Crystal record: Rb4Cd2PbSn (Amm2)

This crystal was derived from Rb4Zn2PbSn (Amm2) by replacing Zn by Cd.

We optimised the atoms and lattice with plane-wave PBEsol in GPAW, keeping the symmetry. We then ran the hybrid HSE06 (VASP) on the result. For comparison we relaxed it with the machine-learned potential MACE-MPA-0 and r2SCAN (GPAW).

Computing times, on virtual CPUs of a shared Intel Xeon server
Method | k-points | One run
PBEsol (GPAW) | 4×4×4 | 2.3 min on 2 CPUs
r2SCAN (GPAW) | 4×4×4 | 5.1 min on 8 CPUs
HSE06 (VASP) | 3×3×3 | not given
MACE-MPA-0 | n/a | under 1 s on 1 CPU
One run is the wall time to compute the 8-atom cell from scratch, at fixed geometry with those k-points, plus any analysis of its bands, orbitals and charges, which differs between methods. Semilocal runs correct the energies, forces and stresses of HSE06 (VASP) for a coarse k-mesh, and a single run's time leaves them out.

Spin-orbit coupling is left out of the properties listed below, though the crystal holds Pb. The HSE06 k-mesh is coarse, which can put its gap about 0.05 eV off.

The crystal is orthorhombic, Amm2 (No. 38), with a = 6.621 Å, b = 11.327 Å, c = 8.656 Å. Its sites are Cd 4c (0.252, 0, 0.657); Rb 4d (0, 0.1709, 0.006), 4e (1/2, 0.1725, 0.299); Sn 2b (1/2, 0, 0.914); Pb 2a (0, 0, 0.393).

At 0 K, PBEsol finds no imaginary vibration at the zone centre.

Property | Method and value
Band gap (eV) | PBEsol gives 0.13, HSE06 gives 0.44, r2SCAN gives 0.30
Formation energy (eV/atom) | PBEsol gives −0.175, MACE-MPA-0 gives −0.156
Volume per atom (Å³) | PBEsol gives 40.57, MACE-MPA-0 gives 43.74, r2SCAN gives 42.25
Bulk modulus (GPa) | PBEsol gives 13, MACE-MPA-0 gives 10, r2SCAN gives 13
Harmonic-mean electron mass (m_e) | HSE06 gives 0.515
Harmonic-mean hole mass (m_e) | HSE06 gives 0.88
Shear modulus (GPa) | PBEsol gives 7, MACE-MPA-0 gives 5, r2SCAN gives 7
Debye temperature from elasticity (K) | PBEsol gives 119, MACE-MPA-0 gives 105, r2SCAN gives 119